Relaxed structures: Sc2InN

In Sc2InN, every N atom was replaced by C or O. Each began in the structure of Sc2InN, and the atoms and the lattice relaxed within its symmetry.

Sc2InN (R-3m), relaxed in TM (VASP):
{"group": "R-3m", "cell": {"a": 3.256, "c": 22.205}, "sites": [["In", "3a", 0, 0, 0], ["N", "3b", 0, 0, 0.5], ["Sc", "6c", 0, 0, 0.2213]]}

Sc2InN (R-3m), relaxed in r2SCAN+D3(BJ)-ATM (our DFT code):
{"group": "R-3m", "cell": {"a": 3.256, "c": 22.13}, "sites": [["In", "3a", 0, 0, 0], ["N", "3b", 0, 0, 0.5], ["Sc", "6c", 0, 0, 0.2209]]}

Sc2InN (R-3m), relaxed in HSE06 (our DFT code):
{"group": "R-3m", "cell": {"a": 3.264, "c": 22.183}, "sites": [["In", "3a", 0, 0, 0], ["N", "3b", 0, 0, 0.5], ["Sc", "6c", 0, 0, 0.2208]]}

Sc2InN (R-3m), relaxed in HISS (our DFT code):
{"group": "R-3m", "cell": {"a": 3.261, "c": 22.075}, "sites": [["In", "3a", 0, 0, 0], ["N", "3b", 0, 0, 0.5], ["Sc", "6c", 0, 0, 0.2211]]}

Sc2InN (R-3m), relaxed in WC (SIESTA):
{"group": "R-3m", "cell": {"a": 3.241, "c": 22.197}, "sites": [["In", "3a", 0, 0, 0], ["N", "3b", 0, 0, 0.5], ["Sc", "6c", 0, 0, 0.2205]]}

Sc2InC (R-3m), relaxed in TM (VASP):
{"group": "R-3m", "cell": {"a": 3.325, "c": 22.862}, "sites": [["C", "3b", 0, 0, 0.5], ["In", "3a", 0, 0, 0], ["Sc", "6c", 0, 0, 0.2206]]}

Sc2InC (R-3m), relaxed in HSE06 (our DFT code):
{"group": "R-3m", "cell": {"a": 3.342, "c": 23.001}, "sites": [["C", "3b", 0, 0, 0.5], ["In", "3a", 0, 0, 0], ["Sc", "6c", 0, 0, 0.2196]]}

Sc2InC (R-3m), relaxed in HISS (our DFT code):
{"group": "R-3m", "cell": {"a": 3.337, "c": 22.969}, "sites": [["C", "3b", 0, 0, 0.5], ["In", "3a", 0, 0, 0], ["Sc", "6c", 0, 0, 0.2195]]}

Sc2InC (R-3m), relaxed in WC (SIESTA):
{"group": "R-3m", "cell": {"a": 3.318, "c": 22.799}, "sites": [["C", "3b", 0, 0, 0.5], ["In", "3a", 0, 0, 0], ["Sc", "6c", 0, 0, 0.2201]]}

Sc2InO (R-3m), relaxed in TM (VASP):
{"group": "R-3m", "cell": {"a": 3.266, "c": 21.694}, "sites": [["In", "3a", 0, 0, 0], ["O", "3b", 0, 0, 0.5], ["Sc", "6c", 0, 0, 0.2221]]}

Sc2InO (R-3m), relaxed in r2SCAN+D3(BJ)-ATM (our DFT code):
{"group": "R-3m", "cell": {"a": 3.264, "c": 21.567}, "sites": [["In", "3a", 0, 0, 0], ["O", "3b", 0, 0, 0.5], ["Sc", "6c", 0, 0, 0.2216]]}

Sc2InO (R-3m), relaxed in HISS (our DFT code):
{"group": "R-3m", "cell": {"a": 3.265, "c": 21.575}, "sites": [["In", "3a", 0, 0, 0], ["O", "3b", 0, 0, 0.5], ["Sc", "6c", 0, 0, 0.2216]]}

Sc2InO (R-3m), relaxed in WC (SIESTA):
{"group": "R-3m", "cell": {"a": 3.252, "c": 21.607}, "sites": [["In", "3a", 0, 0, 0], ["O", "3b", 0, 0, 0.5], ["Sc", "6c", 0, 0, 0.2212]]}
